Relaxed structures: Ca3RhCu

Films of Ca3RhCu were cut with (001) or (100) faces. Each has the bulk's composition, and bare surfaces. Indices refer to the conventional cell of the ordered crystal (Pmmn). The in-plane lattice was held at the bulk's, and all atoms relaxed.

The (100) surface of Ca3RhCu (Pmmn), 12.6 Å film, relaxed in r2SCAN:
30
Lattice="9.231 0 0 0 6.5496 0 0 0 23.4967" pbc="T T F"
Ca 2.147 1.904 6.467
Ca 7.084 1.904 6.467
Ca 0 5.045 6.459
Cu 4.615 6.026 6.599
Rh 4.615 3.496 6.792
Rh 0 3.03 8.274
Cu 0 0.608 8.387
Ca 2.854 4.73 8.606
Ca 6.377 4.73 8.606
Ca 4.615 1.561 8.824
Ca 0 4.987 10.587
Ca 1.76 1.843 10.668
Ca 7.471 1.843 10.668
Rh 4.615 3.571 10.809
Cu 4.615 6.015 10.789
Cu 0 0.535 12.708
Rh 0 2.979 12.687
Ca 2.856 4.707 12.829
Ca 6.375 4.707 12.829
Ca 4.615 1.563 12.909
Ca 0 4.989 14.673
Ca 1.761 1.82 14.891
Ca 7.47 1.82 14.891
Cu 4.615 5.942 15.11
Rh 4.615 3.52 15.223
Rh 0 3.054 16.705
Cu 0 0.523 16.898
Ca 4.615 1.505 17.038
Ca 2.469 4.646 17.03
Ca 6.762 4.646 17.03

The (100) surface of Ca3RhCu (Pmmn), 12.6 Å film, relaxed in PBEsol:
30
Lattice="9.0165 0 0 0 6.4474 0 0 0 23.4967" pbc="T T F"
Ca 0 4.941 6.428
Ca 2.098 1.856 6.477
Ca 6.919 1.856 6.477
Cu 4.508 5.95 6.599
Rh 4.508 3.43 6.797
Rh 0 2.992 8.301
Cu 0 0.557 8.398
Ca 2.767 4.654 8.61
Ca 6.25 4.654 8.61
Ca 4.508 1.525 8.808
Ca 0 4.908 10.598
Ca 1.734 1.81 10.673
Ca 7.282 1.81 10.673
Rh 4.508 3.497 10.799
Cu 4.508 5.942 10.787
Cu 0 0.505 12.71
Rh 0 2.95 12.698
Ca 2.774 4.637 12.824
Ca 6.242 4.637 12.824
Ca 4.508 1.54 12.898
Ca 0 4.923 14.689
Ca 1.742 1.793 14.887
Ca 7.275 1.793 14.887
Cu 4.508 5.89 15.098
Rh 4.508 3.455 15.196
Rh 0 3.017 16.7
Cu 0 0.498 16.898
Ca 2.41 4.591 17.02
Ca 6.606 4.591 17.02
Ca 4.508 1.506 17.068
